Relaxed structures: Mn2Zn5

The outermost plane of Mn on both faces of a (001) film of Mn2Zn5 was replaced by Cr, Fe or Ni. The film has 21 atoms in its cell. They relaxed, at the in-plane lattice that an earlier step gave it.

A (001) film of Mn2Zn5, about 10 Å thick ({11-23} on the underlying hexagonal axes), spin-polarized, not the ground state, relaxed in PBEsol:
21
Lattice="6.2992 -0.0022 0 -1.7003 4.3068 0 0 0 22.6495" pbc="T T F"
Zn 3.964 0.833 6.679
Mn 0.288 0.953 7.055
Zn 2.329 2.626 7.33
Zn 4.926 2.794 7.905
Zn 2.314 0.061 8.403
Mn 4.986 0.246 8.928
Zn 0.647 1.905 9.414
Zn 3.312 2.102 9.889
Mn -1.033 3.764 10.338
Zn 1.611 3.897 10.798
Zn 5.321 1.252 11.325
Zn 1.624 1.412 11.852
Mn 3.646 3.122 12.311
Zn -0.092 3.247 12.76
Zn 3.688 0.617 13.235
Mn -0.047 0.748 13.721
Zn 2.03 2.438 14.246
Zn 4.555 2.648 14.744
Zn 0.268 4.301 15.319
Mn 4.601 0.167 15.595
Zn 0.298 1.875 15.97

A (001) film of Mn2Zn5, about 10 Å thick ({11-23} on the underlying hexagonal axes), spin-polarized, not the ground state, relaxed in r2SCAN (doubtful):
21
Lattice="6.2992 -0.0022 0 -1.7003 4.3068 0 0 0 22.6495" pbc="T T F"
Zn 3.911 0.875 6.45
Mn 0.37 1.012 6.708
Zn 2.372 2.697 7.128
Zn 4.946 2.793 7.761
Zn 2.335 0.045 8.266
Mn 4.986 0.282 8.793
Zn 0.708 1.907 9.278
Zn 3.283 2.073 9.786
Mn -0.969 3.708 10.314
Zn 1.626 3.899 10.79
Zn 5.335 1.216 11.325
Zn 1.612 1.404 11.859
Mn 3.637 3.038 12.336
Zn -0.051 3.245 12.863
Zn 3.642 0.577 13.372
Mn -0.072 0.774 13.857
Zn 2.026 2.413 14.384
Zn 4.541 2.633 14.889
Zn 1.888 0.016 15.522
Mn 4.501 0.154 15.942
Zn 0.309 1.941 16.199

A (001) film of Mn2Zn5, about 10 Å thick ({11-23} on the underlying hexagonal axes), with Cr for the outermost Mn, spin-polarized, relaxed in PBEsol:
21
Lattice="6.2992 -0.0022 0 -1.7003 4.3068 0 0 0 22.2922" pbc="T T F"
Zn 3.946 0.837 6.477
Cr 0.366 0.972 6.674
Zn 2.372 2.662 7.138
Zn 4.934 2.781 7.744
Zn 2.317 0.071 8.239
Mn 4.981 0.231 8.752
Zn 0.639 1.9 9.179
Zn 3.308 2.099 9.713
Mn -1.029 3.771 10.168
Zn 1.599 3.891 10.637
Zn 5.319 1.255 11.146
Zn 1.637 1.417 11.656
Mn 3.638 3.125 12.125
Zn -0.087 3.247 12.579
Zn 3.698 0.618 13.113
Mn -0.033 0.74 13.54
Zn 2.022 2.444 14.053
Zn 4.558 2.633 14.548
Zn 0.211 4.298 15.154
Cr 4.531 0.127 15.619
Zn 0.309 1.89 15.815

A (001) film of Mn2Zn5, about 10 Å thick ({11-23} on the underlying hexagonal axes), with Cr for the outermost Mn, spin-polarized, relaxed in r2SCAN:
21
Lattice="6.2992 -0.0022 0 -1.7003 4.3068 0 0 0 22.2922" pbc="T T F"
Zn 3.875 0.889 6.281
Cr 0.369 0.968 6.471
Zn 2.369 2.725 6.925
Zn 4.933 2.769 7.617
Zn 2.316 0.062 8.108
Mn 4.961 0.264 8.629
Zn 0.703 1.903 9.059
Zn 3.273 2.069 9.637
Mn -0.972 3.702 10.125
Zn 1.624 3.894 10.631
Zn 5.336 1.214 11.146
Zn 1.616 1.402 11.661
Mn 3.643 3.035 12.167
Zn -0.042 3.249 12.655
Zn 3.649 0.577 13.233
Mn -0.041 0.778 13.663
Zn 2.028 2.438 14.184
Zn 4.567 2.625 14.675
Zn 1.871 0.039 15.367
Cr 4.532 0.122 15.821
Zn 0.325 1.977 16.011

A (001) film of Mn2Zn5, about 10 Å thick ({11-23} on the underlying hexagonal axes), with Fe for the outermost Mn, spin-polarized, relaxed in PBEsol:
21
Lattice="6.2992 -0.0022 0 -1.7003 4.3068 0 0 0 22.2922" pbc="T T F"
Zn 4.049 0.777 6.479
Fe 0.21 0.932 7.051
Zn 2.278 2.538 7.149
Zn 4.916 2.812 7.672
Zn 2.317 0.071 8.175
Mn 4.975 0.254 8.747
Zn 0.648 1.937 9.241
Zn 3.317 2.12 9.714
Mn -1.037 3.783 10.141
Zn 1.595 3.918 10.622
Zn 5.315 1.267 11.146
Zn 1.621 1.439 11.671
Mn 3.636 3.138 12.151
Zn -0.109 3.257 12.579
Zn 3.666 0.64 13.051
Mn -0.045 0.762 13.545
Zn 2.022 2.444 14.118
Zn 4.55 2.667 14.62
Zn 0.364 4.272 15.143
Fe 4.672 0.205 15.242
Zn 0.275 1.776 15.813

A (001) film of Mn2Zn5, about 10 Å thick ({11-23} on the underlying hexagonal axes), with Fe for the outermost Mn, spin-polarized, relaxed in r2SCAN (doubtful):
21
Lattice="6.2992 -0.0022 0 -1.7003 4.3068 0 0 0 22.2922" pbc="T T F"
Zn 4.034 0.807 6.258
Fe 0.231 1.053 6.803
Zn 2.349 2.583 6.949
Zn 4.91 2.855 7.526
Zn 2.326 0.048 7.996
Mn 4.956 0.3 8.626
Zn 0.728 1.907 9.125
Zn 3.288 2.087 9.639
Mn -0.965 3.699 10.112
Zn 1.622 3.919 10.609
Zn 5.337 1.211 11.146
Zn 1.6 1.421 11.683
Mn 3.641 3.028 12.18
Zn -0.065 3.252 12.653
Zn 3.628 0.563 13.167
Mn -0.062 0.809 13.666
Zn 2.031 2.42 14.296
Zn 4.525 2.703 14.767
Zn 0.282 4.256 15.344
Fe 4.574 0.279 15.489
Zn 0.264 1.808 16.035

A (001) film of Mn2Zn5, about 10 Å thick ({11-23} on the underlying hexagonal axes), with Ni for the outermost Mn, spin-polarized, relaxed in PBEsol:
21
Lattice="6.2992 -0.0022 0 -1.7003 4.3068 0 0 0 22.2922" pbc="T T F"
Zn 4.169 0.73 6.46
Zn 2.266 2.497 7.15
Ni 0.223 0.923 7.152
Zn 4.936 2.828 7.62
Zn 2.327 0.1 8.138
Mn 4.957 0.227 8.763
Zn 0.637 1.983 9.24
Zn 3.319 2.127 9.714
Mn -1.038 3.806 10.142
Zn 1.577 3.951 10.632
Zn 5.307 1.287 11.146
Zn 1.612 1.476 11.66
Mn 3.621 3.156 12.151
Zn -0.115 3.26 12.578
Zn 3.642 0.68 13.052
Mn -0.013 0.754 13.529
Zn 1.994 2.458 14.154
Zn 4.524 2.666 14.673
Ni 4.669 0.189 15.14
Zn 0.401 4.25 15.143
Zn 0.219 1.659 15.832

A (001) film of Mn2Zn5, about 10 Å thick ({11-23} on the underlying hexagonal axes), with Ni for the outermost Mn, spin-polarized, relaxed in r2SCAN (doubtful):
21
Lattice="6.2992 -0.0022 0 -1.7003 4.3068 0 0 0 22.2922" pbc="T T F"
Zn 4.156 0.732 6.254
Zn 2.258 2.489 6.922
Ni 0.2 0.96 7.005
Zn 4.901 2.85 7.428
Zn 2.314 0.078 7.948
Mn 4.917 0.285 8.648
Zn 0.699 1.968 9.114
Zn 3.282 2.109 9.648
Mn -0.985 3.75 10.098
Zn 1.599 3.95 10.621
Zn 5.315 1.265 11.146
Zn 1.596 1.46 11.671
Mn 3.62 3.079 12.194
Zn -0.075 3.273 12.645
Zn 3.608 0.627 13.179
Mn -0.023 0.824 13.644
Zn 2.019 2.45 14.345
Zn 4.535 2.706 14.864
Ni 4.66 0.232 15.287
Zn 0.413 4.25 15.37
Zn 0.227 1.67 16.038
